Relaxed structures: Mg

Biaxial strain was applied to pure Mg in the (0001) plane. Positive strain is tensile. The atoms and the rest of the lattice relaxed, so that the only stress is the imposed one.

Mg (P63/mmc), relaxed in TPSS (VASP):
{"group": "P6_3/mmc", "cell": {"a": 3.183, "c": 5.187}, "sites": [["Mg", "2c", "1/3", "2/3", 0.25]]}

Mg (P63/mmc), +1% biaxial strain in the (0001) plane, relaxed in r2SCAN (VASP) (doubtful: the k-mesh, or the interpolation on it, may be too coarse):
{"group": "P6_3/mmc", "cell": {"a": 3.203, "c": 5.122}, "sites": [["Mg", "2c", "1/3", "2/3", 0.25]]}

Mg (P63/mmc), +1% biaxial strain in the (0001) plane, relaxed in LDA (VASP) (doubtful: the k-mesh, or the interpolation on it, may be too coarse):
{"group": "P6_3/mmc", "cell": {"a": 3.164, "c": 5.069}, "sites": [["Mg", "2c", "1/3", "2/3", 0.25]]}

Mg (P63/mmc), +1% biaxial strain in the (0001) plane, relaxed in TPSS (VASP) (doubtful: the k-mesh, or the interpolation on it, may be too coarse):
{"group": "P6_3/mmc", "cell": {"a": 3.214, "c": 5.147}, "sites": [["Mg", "2c", "1/3", "2/3", 0.25]]}

Mg (P63/mmc), +2% biaxial strain in the (0001) plane, relaxed in LDA (VASP) (doubtful: the k-mesh, or the interpolation on it, may be too coarse):
{"group": "P6_3/mmc", "cell": {"a": 3.195, "c": 5.046}, "sites": [["Mg", "2c", "1/3", "2/3", 0.25]]}

Mg (P63/mmc), +2% biaxial strain in the (0001) plane, relaxed in TPSS (VASP) (doubtful: the k-mesh, or the interpolation on it, may be too coarse):
{"group": "P6_3/mmc", "cell": {"a": 3.246, "c": 5.131}, "sites": [["Mg", "2c", "1/3", "2/3", 0.25]]}

Mg (P63/mmc), +3% biaxial strain in the (0001) plane, relaxed in LDA (VASP) (doubtful: the k-mesh, or the interpolation on it, may be too coarse):
{"group": "P6_3/mmc", "cell": {"a": 3.227, "c": 5.031}, "sites": [["Mg", "2c", "1/3", "2/3", 0.25]]}

Mg (P63/mmc), +3% biaxial strain in the (0001) plane, relaxed in TPSS (VASP) (doubtful: the k-mesh, or the interpolation on it, may be too coarse):
{"group": "P6_3/mmc", "cell": {"a": 3.278, "c": 5.122}, "sites": [["Mg", "2c", "1/3", "2/3", 0.25]]}

Mg (P63/mmc), +3% biaxial strain in the (0001) plane, other dimensions held, relaxed in r2SCAN (VASP):
{"group": "P6_3/mmc", "cell": {"a": 3.266, "c": 5.148}, "sites": [["Mg", "2c", "1/3", "2/3", 0.25]]}

Mg (P63/mmc), +3% biaxial strain in the (0001) plane, other dimensions held, relaxed in LDA (VASP):
{"group": "P6_3/mmc", "cell": {"a": 3.227, "c": 5.104}, "sites": [["Mg", "2c", "1/3", "2/3", 0.25]]}

Mg (P63/mmc), +3% biaxial strain in the (0001) plane, other dimensions held, relaxed in TPSS (VASP):
{"group": "P6_3/mmc", "cell": {"a": 3.278, "c": 5.187}, "sites": [["Mg", "2c", "1/3", "2/3", 0.25]]}
